Relaxed structures from a DFT study of Al on Ti's site in Pb2ZrTiO6 (R3m)

They can include metastable forms and reference structures, such as a clean host or a free molecule. Learned potentials proposed many of the starting structures, and made any amorphous part.

A periodic cell (AlO36Pb12Ti5Zr6, charge -1), relaxed in r2SCAN:
60
Lattice="5.7339 -6.621 -4.7477 -2.867 8.2762 -4.7477 5.7339 6.621 4.7477" pbc="T T T"
O 4.175 2.444 -7.563
Pb 2.81 4.888 -7.153
Al 2.873 1.656 -6.314
O 5.688 -1.676 -5.282
O 4.293 0.847 -5.316
O 2.757 3.298 -5.322
O 4.344 5.727 -5.3
O 1.458 5.851 -5.3
O 7.193 5.86 -5.307
Pb 2.915 -1.523 -4.818
Pb 0.18 3.235 -4.842
Pb 5.732 3.303 -4.793
Zr 5.719 0.016 -3.887
Zr 8.648 4.944 -3.868
Zr 2.877 4.959 -3.876
O 7.234 -0.902 -2.868
O 5.814 1.766 -2.874
O 4.31 3.973 -2.854
O 1.333 4.1 -2.862
O 7.016 4.199 -2.876
O 2.92 6.722 -2.867
O 1.441 8.972 -2.871
O 4.159 9.149 -2.858
O 4.18 -0.802 -2.849
O 8.591 6.724 -2.833
O 7.23 9 -2.829
Pb 2.902 1.738 -2.456
Pb 5.927 6.606 -2.459
Pb 8.684 1.596 -2.444
Pb -0.037 6.736 -2.41
Ti 8.596 -1.667 -1.503
Ti 2.866 -1.643 -1.5
Ti 0.001 3.325 -1.506
Ti 5.763 3.297 -1.492
Ti 2.896 8.26 -1.503
O 4.351 2.404 -0.551
O 1.469 2.524 -0.558
O 7.202 2.526 -0.559
O 5.677 4.959 -0.567
O 1.459 7.396 -0.564
O 7.201 7.42 -0.569
O 2.758 9.938 -0.56
O 4.314 12.379 -0.553
O 2.807 -0.01 -0.546
O 8.563 -0.008 -0.548
O 10.098 2.385 -0.549
O 4.295 7.505 -0.528
Pb 5.701 0.009 -0.021
Pb 2.863 4.994 -0.031
Zr 5.778 6.618 0.843
Zr 2.827 1.651 0.878
Zr 8.609 1.666 0.88
O 2.942 3.412 1.878
O 8.704 3.397 1.901
O 7.219 5.66 1.883
O 4.191 5.826 1.879
O 5.781 8.368 1.868
O 4.33 10.651 1.946
Pb 5.744 3.308 2.319
Pb 5.7 6.609 4.709

A periodic cell (AlO36Pb12Ti5Zr6, charge +1), relaxed in r2SCAN:
60
Lattice="5.7339 -6.621 -4.7477 -2.867 8.2762 -4.7477 5.7339 6.621 4.7477" pbc="T T T"
O 4.257 2.253 -7.594
O 1.555 2.563 -7.259
Al 2.963 1.399 -6.394
O 2.256 3.102 -6.021
O 5.807 -1.7 -5.251
O 4.271 0.765 -5.294
O 4.296 5.641 -5.313
O 7.118 5.737 -5.291
O 1.439 5.818 -5.26
Pb 2.93 -1.479 -4.831
Pb 5.814 3.43 -4.816
Zr 5.754 0.095 -3.896
Zr 8.649 4.944 -3.855
Zr 2.859 5.129 -3.829
O 4.273 3.947 -2.933
O 1.402 3.967 -2.95
O 8.473 6.723 -2.899
O 1.473 8.973 -2.869
O 4.246 -0.908 -2.843
O 7.201 -0.89 -2.801
O 5.787 1.764 -2.816
O 6.997 4.197 -2.843
O 4.184 9.124 -2.842
O 2.903 6.706 -2.743
Pb 5.784 -3.039 -2.572
Pb 2.872 1.839 -2.475
Pb 8.827 1.56 -2.449
Pb 5.893 6.54 -2.44
Pb 0.096 6.83 -2.448
Ti 8.623 -1.653 -1.461
Ti 2.917 -1.64 -1.504
Ti 0.009 3.344 -1.478
Ti 5.749 3.285 -1.504
Ti 2.935 8.315 -1.471
O 2.774 -0.022 -0.551
O 4.33 2.376 -0.551
O 1.459 2.462 -0.566
O 5.576 4.934 -0.572
O 7.261 7.239 -0.572
O 10.088 2.434 -0.5
O 7.14 2.487 -0.469
O 1.455 7.465 -0.528
O 4.309 7.528 -0.491
O 2.815 9.951 -0.517
O 4.256 12.463 -0.519
O 8.616 -0.044 -0.439
Pb 0.24 -0.062 -0.189
Pb 5.745 0.212 -0.082
Pb 5.724 9.924 -0.055
Pb 2.869 4.997 -0.013
Zr 5.797 6.613 0.832
Zr 2.834 1.666 0.907
Zr 8.597 1.734 0.868
O 2.856 3.417 1.877
O 7.212 5.649 1.902
O 4.187 5.797 1.928
O 5.677 8.325 1.902
O 8.602 3.366 1.985
O 4.357 10.7 1.978
Pb 5.821 3.378 2.3

A periodic cell (AlO36Pb12Ti5Zr6, atomic moments summing to 0.9 μB), relaxed in r2SCAN:
60
Lattice="5.7339 -6.621 -4.7477 -2.867 8.2762 -4.7477 5.7339 6.621 4.7477" pbc="T T T"
O 4.134 2.528 -7.567
Pb 2.849 4.908 -7.161
Al 2.873 1.664 -6.32
O 5.595 -1.663 -5.294
O 4.349 0.958 -5.315
O 2.677 3.302 -5.319
O 4.372 5.666 -5.311
O 1.485 5.917 -5.287
O 7.22 5.935 -5.284
Pb 0.183 3.255 -4.819
Pb 5.738 3.276 -4.8
Zr 5.702 0.006 -3.885
Zr 8.653 4.944 -3.876
Zr 2.895 4.963 -3.871
O 3.043 -3.218 -2.861
O 7.185 -0.971 -2.874
O 0.188 1.755 -2.877
O 5.935 1.769 -2.877
O 4.307 3.923 -2.861
O 1.303 4.196 -2.855
O 7.002 4.272 -2.858
O 3.051 6.734 -2.87
O 1.407 8.891 -2.879
O 4.137 -0.735 -2.839
O 8.715 6.73 -2.841
O 7.198 8.931 -2.831
O 4.122 9.233 -2.846
Pb 8.6 1.597 -2.459
Pb 2.844 1.689 -2.465
Pb 5.923 6.598 -2.443
Pb -0.055 6.72 -2.407
Ti 8.612 -1.668 -1.498
Ti 2.873 -1.65 -1.495
Ti -0.011 3.319 -1.501
Ti 5.74 3.296 -1.486
Ti 2.895 8.252 -1.497
O 10.122 2.346 -0.553
O 5.608 4.965 -0.566
O 1.498 7.331 -0.568
O 7.235 7.365 -0.578
O 2.652 9.937 -0.561
O 4.352 12.297 -0.569
O 2.7 -0.011 -0.549
O 8.457 -0.004 -0.544
O 4.385 2.355 -0.548
O 1.494 2.6 -0.546
O 7.236 2.608 -0.547
O 4.331 7.578 -0.518
Pb 8.595 4.999 -0.062
Pb 5.732 -0.006 -0.036
Pb 2.839 4.985 -0.04
Zr 5.759 6.616 0.849
Zr 8.618 1.646 0.887
Zr 2.836 1.651 0.882
O 3.02 3.405 1.891
O 7.177 5.602 1.878
O 4.152 5.888 1.893
O 4.316 10.577 1.914
Pb 5.75 3.288 2.3
Pb 5.736 6.605 4.695

A periodic cell (AlO36Pb12Ti5Zr6, charge +1), relaxed in r2SCAN:
60
Lattice="5.7339 -6.621 -4.7477 -2.867 8.2762 -4.7477 5.7339 6.621 4.7477" pbc="T T T"
O 4.204 2.492 -7.589
Al 2.876 1.804 -6.53
O 2.858 3.385 -5.417
O 5.666 -1.595 -5.331
O 7.164 5.783 -5.299
O 1.418 5.892 -5.243
O 4.314 5.873 -5.239
O 2.162 0.81 -5.081
O 3.713 0.845 -5.129
Pb 5.852 3.307 -4.802
Pb 2.89 8.179 -4.802
Zr 2.862 4.849 -3.983
Zr 5.776 -0.057 -3.836
Zr 8.603 5.078 -3.829
O 5.649 1.76 -2.871
O 7.116 4.043 -2.891
O 1.295 4.199 -2.852
O 8.607 6.819 -2.872
O 1.517 9.033 -2.856
O 4.195 9.052 -2.856
O 7.222 -0.872 -2.83
O 4.168 -0.813 -2.846
O 4.417 4.193 -2.846
O 2.862 6.682 -2.842
O 7.25 9.084 -2.825
Pb 0.256 6.498 -2.562
Pb 5.472 6.464 -2.572
Pb 5.751 -3.402 -2.523
Pb 2.889 1.513 -2.529
Pb 8.601 1.791 -2.452
Ti 2.876 -1.67 -1.518
Ti 8.593 -1.649 -1.483
Ti 0.01 3.3 -1.507
Ti 5.726 3.295 -1.502
Ti 2.868 8.299 -1.498
O 2.804 0.033 -0.573
O 7.173 2.498 -0.572
O 10.048 2.469 -0.565
O 5.808 5.037 -0.6
O 1.324 7.518 -0.567
O 4.389 7.513 -0.572
O 2.854 9.922 -0.559
O 8.622 0.003 -0.548
O 1.418 2.6 -0.494
O 4.303 2.593 -0.502
O 4.315 12.377 -0.544
Pb 2.849 4.784 -0.089
Pb 8.584 4.916 -0.073
Pb 5.618 9.943 -0.056
Zr 2.881 1.618 0.879
Zr 8.597 1.623 0.89
Zr 5.67 6.562 0.914
O 2.844 3.415 1.891
O 8.627 3.39 1.918
O 4.235 5.729 1.911
O 7.203 5.701 1.904
O 5.825 8.37 1.871
O 4.334 10.645 1.866
Pb 5.752 3.312 2.316
Pb 5.722 6.62 4.638

A periodic cell (AlO78Pb26Ti12Zr13, charge -1), relaxed in r2SCAN:
130
Lattice="11.4679 -3.3105 4.7477 8.6009 1.6552 -9.4954 2.867 8.2762 9.4954" pbc="T T T"
O 9.941 2.437 -7.578
Al 8.616 1.669 -6.317
O 7.186 0.849 -5.33
O 10.025 0.839 -5.331
O 12.913 0.844 -5.325
O 15.788 0.841 -5.318
O 8.576 3.309 -5.331
Pb 11.429 3.289 -4.798
Zr 11.45 0.033 -3.897
Zr 17.228 0.001 -3.866
Zr 8.621 4.95 -3.896
O 12.985 -0.856 -2.896
O 15.687 -0.855 -2.879
O 5.76 1.766 -2.874
O 11.479 1.77 -2.873
O 17.234 1.757 -2.872
O 7.098 4.096 -2.875
O 10.128 4.088 -2.876
O 12.819 4.107 -2.875
O 18.738 -0.884 -2.839
Pb 8.618 1.68 -2.451
Pb 14.339 1.659 -2.44
Pb 11.48 6.634 -2.436
Ti 14.349 -1.644 -1.51
Ti 5.739 3.323 -1.504
Ti 11.488 3.327 -1.5
Ti 17.214 3.327 -1.508
O 2.872 0.011 -0.571
O 8.61 0.01 -0.575
O 14.316 0.018 -0.59
O 4.313 2.476 -0.569
O 7.183 2.495 -0.576
O 10.046 2.494 -0.579
O 12.912 2.497 -0.574
O 15.766 2.508 -0.588
O 18.645 2.51 -0.57
O 11.476 4.988 -0.574
O 17.209 4.984 -0.581
O 10.054 7.471 -0.574
O 12.907 7.47 -0.577
Pb 17.353 -0.051 -0.078
Pb 5.741 0.02 -0.031
Pb 11.497 0.013 -0.036
Pb 8.617 4.973 -0.031
Pb 14.356 4.957 -0.032
Zr 14.378 1.645 0.87
Zr 2.858 1.656 0.888
Zr 8.617 1.664 0.867
Zr 11.488 6.65 0.881
O 11.482 -1.548 1.87
O 4.385 0.776 1.871
O 7.089 0.8 1.867
O 10.131 0.78 1.873
O 12.837 0.781 1.867
O 15.864 0.782 1.896
O 2.879 3.417 1.869
O 8.627 3.42 1.862
O 14.348 3.412 1.858
O 20.091 3.413 1.864
O 7.256 5.729 1.868
O 15.702 5.729 1.865
O 9.96 5.773 1.869
O 12.998 5.752 1.87
O 18.735 5.753 1.864
O 11.473 8.401 1.91
Pb 8.613 -1.646 2.314
Pb 14.364 -1.643 2.313
Pb 5.746 3.333 2.307
Pb 11.495 3.317 2.311
Pb 17.216 3.307 2.309
Pb 8.721 8.333 2.327
Pb 14.263 8.348 2.338
Ti 5.752 0.01 3.244
Ti 11.485 0.011 3.242
Ti 8.616 4.976 3.242
Ti 14.353 4.976 3.242
Ti 20.079 4.971 3.235
O 10.055 -0.831 4.177
O 12.917 -0.826 4.176
O 5.743 1.67 4.163
O 11.486 1.663 4.167
O 17.217 1.668 4.172
O 7.18 4.144 4.169
O 10.047 4.131 4.157
O 12.919 4.128 4.158
O 15.784 4.14 4.167
O 18.648 4.14 4.161
O 4.318 4.154 4.161
O 8.612 6.626 4.176
O 14.347 6.623 4.175
O 20.091 6.632 4.171
Pb 11.474 -3.302 4.722
Pb 8.624 1.674 4.718
Pb 14.345 1.674 4.716
Pb 5.768 6.643 4.717
Pb 17.184 6.647 4.72
Pb 11.484 6.737 4.685
Zr 5.735 3.317 5.616
Zr 11.484 3.338 5.624
Zr 17.226 3.329 5.626
Zr 8.639 8.302 5.599
O 7.258 2.432 6.605
O 15.702 2.44 6.611
O 9.947 2.468 6.61
O 13.016 2.465 6.611
O 5.747 5.075 6.617
O 11.483 5.076 6.628
O 17.18 5.086 6.612
O 4.402 7.41 6.614
O 7.098 7.422 6.613
O 10.133 7.406 6.62
O 12.82 7.414 6.619
Pb 11.474 -0.077 7.081
Pb 8.629 4.986 7.054
Pb 14.347 4.992 7.051
Ti 14.346 1.671 7.986
Ti 5.753 6.634 7.986
Ti 11.48 6.628 7.99
O 12.917 0.837 8.917
O 14.345 3.325 8.917
O 7.185 5.811 8.915
O 10.04 5.803 8.915
O 12.918 5.807 8.921
O 15.773 5.807 8.915
O 18.635 5.809 8.925
Pb 11.477 3.307 9.461
Zr 8.605 4.983 10.375
Zr 14.35 4.977 10.366
O 12.83 4.098 11.363
O 8.644 6.734 11.368

A periodic cell (AlO78Pb26Ti12Zr13, charge +1), relaxed in r2SCAN:
130
Lattice="11.4679 -3.3105 4.7477 8.6009 1.6552 -9.4954 2.867 8.2762 9.4954" pbc="T T T"
O 9.984 2.273 -7.637
Al 8.685 1.391 -6.425
O 8.012 3.102 -6.044
O 7.262 0.619 -5.359
O 10.014 0.789 -5.338
O 12.93 0.825 -5.331
O 15.797 0.862 -5.283
Pb 11.518 3.431 -4.82
Zr 11.442 0.075 -3.905
Zr 17.171 0.081 -3.893
O 10.015 4.001 -3.006
O 7.13 4.055 -2.996
O 12.961 -0.863 -2.897
O 15.67 -0.815 -2.872
O 5.736 1.772 -2.886
O 11.551 1.788 -2.872
O 17.21 1.788 -2.865
O 12.76 4.178 -2.917
O 18.759 -0.725 -2.531
Pb 14.305 1.642 -2.458
Pb 8.601 1.882 -2.488
Pb 11.548 6.695 -2.455
Ti 14.359 -1.631 -1.518
Ti 5.722 3.347 -1.519
Ti 11.487 3.33 -1.53
Ti 17.192 3.36 -1.496
O 2.853 0.035 -0.603
O 8.579 0.028 -0.554
O 14.294 0.041 -0.589
O 4.348 2.474 -0.565
O 10.04 2.516 -0.605
O 15.782 2.513 -0.561
O 18.652 2.495 -0.601
O 7.208 2.553 -0.614
O 12.911 2.562 -0.579
O 11.434 5.012 -0.632
O 17.211 4.994 -0.555
O 10.07 7.499 -0.589
O 12.887 7.541 -0.582
Pb 17.183 0.084 -0.082
Pb 11.485 0.023 -0.04
Pb 5.752 0.067 -0.035
Pb 8.555 4.991 -0.048
Pb 14.397 4.959 -0.029
Zr 11.473 6.581 0.844
Zr 2.827 1.654 0.905
Zr 8.608 1.685 0.859
Zr 14.342 1.673 0.875
Zr 20.056 1.883 0.884
O 14.365 3.435 1.85
O 8.618 3.451 1.845
O 11.385 8.376 1.799
O 11.453 -1.521 1.873
O 4.37 0.767 1.878
O 10.103 0.799 1.878
O 12.795 0.838 1.865
O 15.847 0.806 1.899
O 7.066 0.85 1.875
O 2.884 3.409 1.862
O 20.101 3.473 1.942
O 7.227 5.75 1.868
O 9.922 5.815 1.887
O 12.989 5.751 1.871
O 15.712 5.751 1.875
O 18.746 5.814 1.924
Pb 8.728 -1.621 2.301
Pb 14.421 -1.649 2.309
Pb 5.71 3.338 2.294
Pb 11.489 3.271 2.307
Pb 17.149 3.419 2.327
Pb 8.666 8.191 2.301
Pb 14.422 8.373 2.288
Ti 5.759 0.036 3.244
Ti 8.597 4.965 3.235
Ti 14.323 5.018 3.242
Ti 11.495 0.011 3.256
Ti 20.091 5.036 3.303
O 17.246 1.691 4.149
O 10.056 -0.793 4.208
O 12.932 -0.793 4.173
O 5.699 1.67 4.187
O 11.471 1.675 4.166
O 4.277 4.141 4.171
O 7.146 4.124 4.155
O 10.016 4.134 4.173
O 12.923 4.121 4.163
O 15.779 4.15 4.161
O 18.647 4.202 4.208
O 8.503 6.601 4.18
O 14.362 6.616 4.199
O 20.18 6.652 4.297
Pb 8.64 1.722 4.701
Pb 14.319 1.675 4.709
Pb 5.824 6.68 4.685
Pb 17.164 6.659 4.717
Pb 11.481 6.779 4.663
Zr 5.761 3.346 5.624
Zr 17.188 3.343 5.624
Zr 11.489 3.409 5.605
Zr 8.667 8.334 5.579
O 9.979 2.444 6.603
O 12.949 2.392 6.61
O 15.663 2.449 6.626
O 7.257 2.459 6.632
O 5.725 5.099 6.627
O 17.173 5.092 6.627
O 10.089 7.345 6.635
O 4.386 7.433 6.627
O 7.09 7.436 6.6
O 12.829 7.405 6.629
O 11.481 5.061 6.685
Pb 11.468 0.277 6.923
Pb 14.357 5.117 7.026
Pb 8.697 5.047 7.056
Ti 14.342 1.698 7.987
Ti 5.809 6.64 7.958
Ti 11.483 6.708 7.976
O 12.888 0.719 8.871
O 14.272 3.303 8.944
O 7.201 5.845 8.925
O 10.076 5.775 8.945
O 12.897 5.821 8.935
O 15.755 5.827 8.907
O 18.626 5.815 8.924
Pb 3.062 8.138 9.307
Pb 11.496 3.572 9.422
Zr 8.633 5.013 10.395
Zr 14.372 4.995 10.353
O 12.812 4.194 11.385
O 8.62 6.765 11.374

A periodic cell (AlO78Pb26Ti12Zr13, charge +1), relaxed in r2SCAN:
130
Lattice="11.4679 -3.3105 4.7477 8.6009 1.6552 -9.4954 2.867 8.2762 9.4954" pbc="T T T"
O 9.941 2.464 -7.613
Al 8.616 1.812 -6.534
O 12.743 0.888 -5.355
O 8.598 3.395 -5.424
O 15.703 0.798 -5.32
O 9.506 0.844 -5.157
O 7.957 0.797 -5.085
Pb 11.481 3.263 -4.771
Zr 17.212 -0.028 -3.865
Zr 8.606 4.883 -3.934
Zr 11.504 -0.084 -3.836
O 12.961 -0.943 -2.854
O 15.642 -0.836 -2.902
O 5.83 1.741 -2.931
O 11.41 1.72 -2.898
O 17.213 1.752 -2.89
O 7.058 4.137 -2.871
O 10.116 4.087 -2.87
O 12.806 4.058 -2.902
O 18.698 -0.875 -2.822
Pb 8.615 1.567 -2.517
Pb 14.366 1.666 -2.447
Pb 11.417 6.551 -2.44
Ti 14.385 -1.665 -1.489
Ti 5.745 3.261 -1.521
Ti 11.448 3.294 -1.497
Ti 17.197 3.298 -1.51
O 2.813 -0.007 -0.574
O 8.607 -0.014 -0.572
O 14.357 -0.025 -0.573
O 4.282 2.463 -0.621
O 12.906 2.464 -0.592
O 15.765 2.453 -0.592
O 18.629 2.542 -0.569
O 11.469 4.959 -0.589
O 17.154 4.971 -0.581
O 10.034 7.434 -0.588
O 12.891 7.438 -0.567
O 7.135 2.469 -0.546
O 10.04 2.491 -0.535
Pb 5.74 -0.028 -0.052
Pb 8.66 4.917 -0.061
Pb 11.447 0.005 -0.035
Pb 17.172 0.002 -0.047
Pb 14.291 4.968 -0.045
Zr 17.225 6.587 0.85
Zr 2.857 1.631 0.862
Zr 8.585 1.637 0.865
Zr 14.325 1.657 0.872
Zr 11.461 6.678 0.903
O 15.848 0.746 1.837
O 4.416 0.83 1.84
O 20.057 3.392 1.844
O 9.962 5.707 1.848
O 11.464 8.447 1.841
O 11.483 -1.566 1.868
O 7.088 0.713 1.88
O 10.111 0.756 1.863
O 12.815 0.777 1.872
O 2.881 3.415 1.856
O 8.57 3.402 1.882
O 14.364 3.417 1.875
O 12.951 5.712 1.862
O 18.703 5.729 1.885
O 7.297 5.815 1.863
O 15.612 5.838 1.858
Pb 8.411 8.093 2.17
Pb 14.511 8.11 2.188
Pb 8.608 -1.649 2.313
Pb 14.281 -1.635 2.3
Pb 17.293 3.197 2.271
Pb 5.698 3.252 2.294
Pb 11.461 3.349 2.286
Ti 5.706 -0.014 3.24
Ti 11.452 0.009 3.24
Ti 8.597 4.939 3.24
Ti 14.336 4.943 3.244
Ti 20.068 4.941 3.212
O 8.69 6.673 4.137
O 14.26 6.662 4.139
O 10.004 -0.835 4.155
O 12.898 -0.81 4.164
O 17.176 1.643 4.153
O 5.71 1.653 4.15
O 11.45 1.65 4.174
O 4.311 4.148 4.162
O 10.038 4.14 4.165
O 12.899 4.127 4.167
O 18.641 4.122 4.158
O 7.169 4.156 4.176
O 15.776 4.198 4.191
O 20.044 6.602 4.182
Pb 8.604 1.635 4.715
Pb 14.305 1.609 4.693
Pb 17.283 6.548 4.682
Pb 5.604 6.559 4.681
Pb 11.458 6.555 4.667
Zr 5.728 3.303 5.619
Zr 11.464 3.294 5.622
Zr 17.177 3.261 5.58
Zr 8.547 8.195 5.66
O 7.223 2.402 6.612
O 15.689 2.441 6.622
O 9.908 2.47 6.612
O 13.007 2.456 6.614
O 11.466 5.031 6.648
O 17.338 5.041 6.601
O 5.727 5.057 6.619
O 4.373 7.373 6.613
O 7.065 7.422 6.627
O 10.093 7.356 6.645
O 12.786 7.392 6.615
Pb 11.456 -0.033 7.045
Pb 8.621 4.922 7.053
Pb 14.313 4.914 7.064
Ti 14.324 1.634 7.978
Ti 5.706 6.601 7.995
Ti 11.47 6.605 7.982
O 12.894 0.89 8.927
O 14.375 3.313 8.911
O 15.868 5.728 8.932
O 7.152 5.807 8.917
O 10.028 5.793 8.944
O 12.94 5.799 8.903
O 18.81 5.857 8.871
Pb 11.488 3.227 9.444
Zr 14.324 4.96 10.363
O 12.807 4.089 11.362
O 8.479 6.699 11.373
Pb 14.343 4.91 14.133

A periodic cell (AlO36Pb12Ti5Zr6, charge +1), relaxed in r2SCAN:
60
Lattice="5.7339 -6.621 -4.7477 -2.867 8.2762 -4.7477 5.7339 6.621 4.7477" pbc="T T T"
O 2.53 2.63 -7.566
O 4.039 2.528 -7.451
Al 2.901 1.491 -6.089
O 4.286 0.657 -5.263
O 1.52 5.794 -5.281
O 7.265 5.789 -5.307
O 5.62 -1.759 -5.167
O 4.419 5.702 -5.2
O 3.03 3.072 -4.98
Pb 3.082 -1.591 -4.86
Pb 5.476 3.317 -4.861
Pb 2.613 8.1 -4.863
Zr 5.797 0.033 -3.864
Zr 2.761 4.832 -3.888
Zr 8.495 4.949 -3.793
O 5.499 1.778 -2.869
O 2.936 6.725 -2.878
O 3.081 -3.321 -2.803
O 4.248 -0.869 -2.809
O 4.373 4.212 -2.751
O 8.666 6.693 -2.769
O 1.536 9.126 -2.811
O 7.238 -0.836 -2.677
O 1.344 4.089 -2.69
O 7.051 4.058 -2.719
O 4.45 9.005 -2.664
Pb 5.569 -3.124 -2.598
Pb 8.888 1.545 -2.643
Pb 3.005 1.623 -2.585
Pb 5.427 6.665 -2.625
Pb -0.236 6.405 -2.496
Ti 2.795 -1.704 -1.491
Ti 8.544 -1.681 -1.488
Ti 0.027 3.237 -1.476
Ti 5.698 3.355 -1.529
Ti 2.804 8.235 -1.502
O 9.966 2.404 -0.579
O 4.147 2.476 -0.569
O 6.977 2.394 -0.454
O 1.464 7.416 -0.494
O 4.239 7.357 -0.499
O 7.16 7.444 -0.547
O 2.966 9.871 -0.472
O 4.391 12.338 -0.465
O 2.96 -0.106 -0.412
O 1.3 2.358 -0.445
O 5.576 4.86 -0.384
O 8.79 -0.118 -0.3
Pb 5.488 9.888 -0.189
Pb 3.053 5.013 -0.086
Zr 8.391 1.721 0.695
Zr 2.844 1.681 0.792
Zr 5.858 6.597 0.796
O 3 3.407 1.921
O 5.597 8.369 1.87
O 4.368 10.767 1.942
O 7.257 5.706 1.996
O 4.215 5.877 1.972
Pb 5.547 3.217 2.297
Pb 5.573 6.445 4.444

A periodic cell (AlO36Pb12Ti5Zr6, charge +1), relaxed in HSE06:
60
Lattice="5.7339 -6.621 -4.7477 -2.867 8.2762 -4.7477 5.7339 6.621 4.7477" pbc="T T T"
O 4.275 2.248 -7.627
O 1.552 2.56 -7.283
Al 2.96 1.381 -6.395
O 2.244 3.073 -6.077
O 5.791 -1.717 -5.259
O 4.282 0.762 -5.305
O 4.288 5.673 -5.317
O 1.432 5.812 -5.277
O 7.114 5.751 -5.302
Pb 2.932 -1.488 -4.786
Pb 5.802 3.429 -4.761
Zr 5.755 0.1 -3.878
Zr 8.653 4.929 -3.853
Zr 2.857 5.153 -3.817
O 1.405 3.983 -2.956
O 4.265 3.964 -2.96
O 4.247 -0.905 -2.854
O 7.007 4.18 -2.856
O 8.491 6.705 -2.898
O 1.476 8.994 -2.88
O 4.192 9.12 -2.854
O 7.199 -0.894 -2.823
O 5.766 1.769 -2.83
O 2.892 6.727 -2.757
Pb 5.793 -3.019 -2.546
Pb 8.841 1.555 -2.435
Pb 2.878 1.856 -2.444
Pb 5.891 6.536 -2.412
Pb 0.091 6.834 -2.427
Ti 2.919 -1.636 -1.489
Ti 5.758 3.283 -1.487
Ti 0.004 3.35 -1.458
Ti 8.63 -1.645 -1.441
Ti 2.94 8.313 -1.449
O 2.781 -0.035 -0.562
O 4.326 2.401 -0.569
O 1.445 2.458 -0.577
O 5.597 4.922 -0.587
O 7.247 7.227 -0.58
O 8.618 -0.043 -0.469
O 10.079 2.437 -0.52
O 7.131 2.483 -0.477
O 1.448 7.471 -0.539
O 4.292 7.514 -0.502
O 2.827 9.944 -0.528
O 4.26 12.457 -0.534
Pb 0.251 -0.063 -0.15
Pb 5.746 0.205 -0.032
Pb 2.878 5 0.029
Pb 5.736 9.933 -0.017
Zr 5.797 6.608 0.844
Zr 2.846 1.668 0.905
Zr 8.589 1.743 0.876
O 2.835 3.408 1.872
O 7.209 5.654 1.895
O 4.19 5.782 1.912
O 5.686 8.32 1.885
O 8.595 3.373 1.959
O 4.356 10.683 1.956
Pb 5.819 3.38 2.325

A periodic cell (AlO36Pb12Ti5Zr6, net moment 1 μB), relaxed in HSE06:
60
Lattice="5.7339 -6.621 -4.7477 -2.867 8.2762 -4.7477 5.7339 6.621 4.7477" pbc="T T T"
O 4.192 2.422 -7.57
Pb 2.795 4.914 -7.134
Al 2.865 1.644 -6.319
O 5.737 -1.679 -5.305
O 4.266 0.825 -5.317
O 2.69 3.293 -5.323
O 1.4 5.797 -5.287
O 4.297 5.764 -5.332
O 7.147 5.807 -5.313
Pb 8.581 8.247 -4.757
Pb 2.885 -1.591 -4.741
Pb 0.349 3.183 -4.671
Pb 5.774 3.301 -4.744
Zr 5.692 0.022 -3.88
Zr 8.673 4.926 -3.882
Zr 2.929 5.019 -3.843
O 7.261 -0.819 -2.891
O 5.764 1.759 -2.874
O 1.427 4.043 -2.862
O 4.39 4.064 -2.881
O 7.11 4.105 -2.893
O 2.861 6.738 -2.86
O 8.565 6.7 -2.858
O 7.24 9.017 -2.875
O 1.469 9.053 -2.893
O 4.196 9.085 -2.873
O 4.219 -0.876 -2.849
Pb 5.942 6.637 -2.451
Pb 8.56 1.568 -2.432
Pb 2.877 1.703 -2.414
Pb -0.055 6.765 -2.393
Ti 8.601 -1.678 -1.488
Ti 2.865 -1.648 -1.468
Ti -0.016 3.328 -1.455
Ti 5.744 3.302 -1.476
Ti 2.907 8.265 -1.472
O 2.84 -0.011 -0.557
O 8.599 -0.016 -0.576
O 1.426 2.48 -0.574
O 4.324 2.475 -0.565
O 7.159 2.467 -0.579
O 10.06 2.463 -0.582
O 5.769 4.96 -0.589
O 1.425 7.47 -0.574
O 7.135 7.495 -0.591
O 2.823 9.946 -0.598
O 4.271 12.445 -0.592
O 4.253 7.46 -0.531
Pb 5.69 0.051 0.012
Pb 2.828 5.007 0.012
Zr 5.743 6.582 0.847
Zr 8.605 1.65 0.888
Zr 2.817 1.668 0.896
O 5.804 8.365 1.828
O 4.469 10.689 1.826
O 2.841 3.422 1.869
O 8.623 3.388 1.883
O 4.224 5.748 1.87
O 7.259 5.733 1.85
Pb 5.757 3.282 2.33

A periodic cell (AlO36Pb12Ti5Zr6, charge -1), relaxed in HSE06:
60
Lattice="5.7339 -6.621 -4.7477 -2.867 8.2762 -4.7477 5.7339 6.621 4.7477" pbc="T T T"
O 4.184 2.444 -7.59
Pb 2.81 4.874 -7.126
Al 2.876 1.657 -6.298
O 5.696 -1.685 -5.3
O 4.306 0.833 -5.324
O 2.765 3.31 -5.327
O 4.338 5.747 -5.31
O 1.443 5.842 -5.316
O 7.179 5.849 -5.327
Pb 2.914 -1.531 -4.774
Pb 0.182 3.234 -4.8
Pb 5.726 3.301 -4.755
Pb 2.838 8.282 -4.729
Pb 8.572 8.26 -4.743
Zr 5.726 0.013 -3.871
Zr 8.65 4.934 -3.865
Zr 2.876 4.969 -3.861
O 7.241 -0.893 -2.88
O 4.184 -0.813 -2.867
O 5.801 1.763 -2.884
O 4.318 3.993 -2.869
O 1.34 4.09 -2.877
O 7.033 4.178 -2.889
O 2.906 6.724 -2.879
O 8.589 6.712 -2.859
O 1.449 8.995 -2.887
O 7.221 9.009 -2.855
O 4.17 9.129 -2.872
Pb 8.685 1.602 -2.423
Pb 2.91 1.744 -2.433
Pb 5.937 6.615 -2.433
Pb -0.048 6.745 -2.385
Ti 8.592 -1.667 -1.482
Ti 2.865 -1.641 -1.483
Ti 0 3.328 -1.49
Ti 5.764 3.303 -1.478
Ti 2.902 8.259 -1.485
O 2.816 -0.018 -0.56
O 8.571 -0.01 -0.568
O 4.349 2.427 -0.571
O 10.089 2.405 -0.569
O 1.457 2.514 -0.578
O 7.188 2.523 -0.577
O 5.693 4.952 -0.579
O 1.458 7.411 -0.576
O 7.184 7.416 -0.575
O 2.785 9.929 -0.579
O 4.314 12.387 -0.569
O 4.283 7.496 -0.547
Pb 2.863 4.995 0.012
Zr 2.833 1.658 0.878
Zr 8.601 1.673 0.883
Zr 5.772 6.616 0.86
O 2.923 3.407 1.869
O 8.682 3.392 1.891
O 7.225 5.675 1.871
O 4.195 5.807 1.862
O 5.776 8.364 1.855
O 4.336 10.659 1.929
Pb 5.741 3.311 2.343
